Mo4S3Te5 (Cm)

The starting structure is that of MoTe2 (P6_3/mmc), with 3/8 of the Te replaced by S in one ordered arrangement.

Structure relaxed by r2SCAN+rVV10 in our DFT code. Also run on that structure: the hybrid HSE03 (our DFT code) and LDA (VASP). Relaxed separately: rVV10 (our DFT code).

Computing times, on virtual CPUs of a shared Intel Xeon (Granite Rapids) server
Method | k-points | One run
r2SCAN+rVV10 (our DFT code) | 7×4×7 | 2.5 min on 6 CPUs
r2SCAN+rVV10 (VASP) | 7×4×7 | not given
rVV10 (our DFT code) | 7×4×7 | 3.8 min on 2 CPUs
LDA (VASP) | 7×4×7 | not given
r2SCAN+rVV10 (our DFT code, second run) | 7×4×7 | 4.5 min on 2 CPUs
HSE03 (our DFT code) | 4×3×4 | 6.3 min on 4 CPUs
One run is the wall time to compute the 12-atom cell from scratch, at fixed geometry with those k-points, plus any analysis of its bands, orbitals and charges, which differs between methods.

The HSE03 k-mesh misses a band edge, which was reached by a step of 0.22 eV along the r2SCAN+rVV10 bands. Spin-orbit coupling is left out of the properties listed below, though the crystal holds Te. The formation energy's elemental references include the S8 molecule. In r2SCAN+rVV10, the conduction edge lies off the points of symmetry and was only roughly located, which at times puts the electron mass 10% or more off. In r2SCAN+rVV10, the valence edge lies off the points of symmetry and was only roughly located, which at times puts the hole mass 10% or more off.

data_Mo4S3Te5
_symmetry_space_group_name_H-M 'Cm'
_symmetry_Int_Tables_number 8
_cell_length_a 28.248
_cell_length_b 3.397
_cell_length_c 5.87
_cell_angle_alpha 90
_cell_angle_beta 100.42
_cell_angle_gamma 90
loop_
_atom_site_label
_atom_site_fract_x
_atom_site_fract_y
_atom_site_fract_z
S1 0.3193 0 0.6786
S2 0.5709 0 0.2252
S3 0.6804 0 0.3223
Mo1 0.1256 0 0.4205
Mo2 0.8719 0 0.5685
Mo3 0.6261 0 0.957
Mo4 0.3711 0 0.0496
Te1 0.4405 0 0.7863
Te2 0.805 0 0.171
Te3 0.061 0 0.7136
Te4 0.1913 0 0.8249
Te5 0.9369 0 0.2825

Property | r2SCAN+rVV10 | HSE03 | rVV10 | LDA
Band gap (eV) | 0.62 | 0.82 | 0.45 | 0.51
Formation energy (eV/atom) | −0.560 | n/a | −0.446 | n/a
Volume per atom (Å³) | 23.08 | n/a | 23.80 | n/a
Harmonic-mean electron mass (m_e) | 0.613 | n/a | 0.678 | 0.609
Harmonic-mean hole mass (m_e) | 1.87 | n/a | 1.91 | 2.06

In r2SCAN+rVV10 the gap is indirect; the valence edge is mainly Mo d; the conduction edge is mainly Mo d.